Relaxed structures: Zr5Pb3P

One point defect at a time was put into Zr5Pb3P: P vacancy; Pb vacancy. The perfect cell has 36 atoms. Its lattice was held, and the atoms relaxed.

Zr5Pb3P (P63/mcm), relaxed in r2SCAN:
{"group": "P6_3/mcm", "cell": {"a": 8.684, "c": 6.049}, "sites": [["P", "2b", 0, 0, 0], ["Pb", "6g", 0, 0.3996, 0.75], ["Zr", "4d", "1/3", "2/3", 0], ["Zr", "6g", 0, 0.2458, 0.25]]}

Zr5Pb3P (P63/mcm), relaxed in PBEsol:
{"group": "P6_3/mcm", "cell": {"a": 8.621, "c": 5.942}, "sites": [["P", "2b", 0, 0, 0], ["Pb", "6g", 0, 0.3984, 0.75], ["Zr", "4d", "1/3", "2/3", 0], ["Zr", "6g", 0, 0.2472, 0.25]]}

Zr5Pb3P (P63/mcm), relaxed in r2SCAN+rVV10:
{"group": "P6_3/mcm", "cell": {"a": 8.659, "c": 6.01}, "sites": [["P", "2b", 0, 0, 0], ["Pb", "6g", 0, 0.399, 0.75], ["Zr", "4d", "1/3", "2/3", 0], ["Zr", "6g", 0, 0.247, 0.25]]}

A neutral P vacancy in Zr5Pb3P (P63/mcm), 36-atom cell, relaxed in r2SCAN:
{"group": "P-31m", "cell": {"a": 8.684, "c": 12.098}, "sites": [["P", "1b", 0, 0, 0.5], ["P", "2e", 0, 0, 0.2345], ["Pb", "6k", 0, 0.3932, 0.875], ["Pb", "6k", 0, 0.4, 0.3751], ["Zr", "2c", "1/3", "2/3", 0], ["Zr", "2d", "1/3", "2/3", 0.5], ["Zr", "4h", "1/3", "2/3", 0.2492], ["Zr", "6k", 0, 0.2421, 0.6299], ["Zr", "6k", 0, 0.2501, 0.1181]]}

A neutral P vacancy in Zr5Pb3P (P63/mcm), 36-atom cell, relaxed in PBEsol:
{"group": "P-31m", "cell": {"a": 8.621, "c": 11.883}, "sites": [["P", "1b", 0, 0, 0.5], ["P", "2e", 0, 0, 0.2353], ["Pb", "6k", 0, 0.3926, 0.8749], ["Pb", "6k", 0, 0.3994, 0.375], ["Zr", "2c", "1/3", "2/3", 0], ["Zr", "2d", "1/3", "2/3", 0.5], ["Zr", "4h", "1/3", "2/3", 0.2492], ["Zr", "6k", 0, 0.2428, 0.6293], ["Zr", "6k", 0, 0.2506, 0.1191]]}

A neutral P vacancy in Zr5Pb3P (P63/mcm), 36-atom cell, relaxed in r2SCAN+rVV10:
{"group": "P-31m", "cell": {"a": 8.659, "c": 12.019}, "sites": [["P", "1b", 0, 0, 0.5], ["P", "2e", 0, 0, 0.2349], ["Pb", "6k", 0, 0.393, 0.875], ["Pb", "6k", 0, 0.3996, 0.375], ["Zr", "2c", "1/3", "2/3", 0], ["Zr", "2d", "1/3", "2/3", 0.5], ["Zr", "4h", "1/3", "2/3", 0.2491], ["Zr", "6k", 0, 0.2433, 0.6295], ["Zr", "6k", 0, 0.2507, 0.1185]]}

A neutral Pb vacancy in Zr5Pb3P (P63/mcm), 36-atom cell, relaxed in r2SCAN:
{"group": "Amm2", "cell": {"a": 12.098, "b": 15.041, "c": 8.684}, "sites": [["P", "4c", 0.1231, 0, 0.9972], ["P", "4c", 0.3746, 0, 0.0088], ["Pb", "2a", 0, 0, 0.3981], ["Pb", "4c", 0.2553, 0, 0.5995], ["Pb", "4d", 0, 0.1999, 0.7982], ["Pb", "4e", 0.5, 0.1996, 0.8029], ["Pb", "8f", 0.2538, 0.2008, 0.1979], ["Zr", "2a", 0, 0, 0.7515], ["Zr", "2b", 0.5, 0, 0.7646], ["Zr", "4c", 0.2435, 0, 0.2433], ["Zr", "4d", 0, 0.1238, 0.1216], ["Zr", "4e", 0.5, 0.1223, 0.1282], ["Zr", "8f", 0.1262, 0.1665, 0.498], ["Zr", "8f", 0.2493, 0.1219, 0.8787], ["Zr", "8f", 0.3772, 0.1607, 0.4974]]}

A neutral Pb vacancy in Zr5Pb3P (P63/mcm), 36-atom cell, relaxed in PBEsol:
{"group": "Amm2", "cell": {"a": 11.883, "b": 14.931, "c": 8.621}, "sites": [["P", "4c", 0.123, 0, 0.0021], ["P", "4c", 0.3748, 0, 0.9928], ["Pb", "2a", 0, 0, 0.6027], ["Pb", "4c", 0.2541, 0, 0.3991], ["Pb", "4d", 0, 0.1993, 0.2009], ["Pb", "4e", 0.5, 0.1994, 0.1963], ["Pb", "8f", 0.2536, 0.2004, 0.8028], ["Zr", "2a", 0, 0, 0.2494], ["Zr", "2b", 0.5, 0, 0.2389], ["Zr", "4c", 0.2444, 0, 0.755], ["Zr", "4d", 0, 0.1246, 0.8772], ["Zr", "4e", 0.5, 0.1223, 0.8712], ["Zr", "8f", 0.1263, 0.1666, 0.5019], ["Zr", "8f", 0.2494, 0.1224, 0.1221], ["Zr", "8f", 0.3773, 0.1604, 0.5027]]}

A neutral Pb vacancy in Zr5Pb3P (P63/mcm), 36-atom cell, relaxed in r2SCAN+rVV10:
{"group": "Amm2", "cell": {"a": 12.019, "b": 14.999, "c": 8.659}, "sites": [["P", "4c", 0.1232, 0, 0.0026], ["P", "4c", 0.3748, 0, 0.9917], ["Pb", "2a", 0, 0, 0.6023], ["Pb", "4c", 0.2547, 0, 0.3998], ["Pb", "4d", 0, 0.1996, 0.2014], ["Pb", "4e", 0.5, 0.1995, 0.1967], ["Pb", "8f", 0.2537, 0.2006, 0.8024], ["Zr", "2a", 0, 0, 0.2495], ["Zr", "2b", 0.5, 0, 0.2376], ["Zr", "4c", 0.244, 0, 0.7555], ["Zr", "4d", 0, 0.1244, 0.8777], ["Zr", "4e", 0.5, 0.1226, 0.8712], ["Zr", "8f", 0.1261, 0.1666, 0.502], ["Zr", "8f", 0.2494, 0.1224, 0.1219], ["Zr", "8f", 0.3773, 0.1604, 0.5027]]}
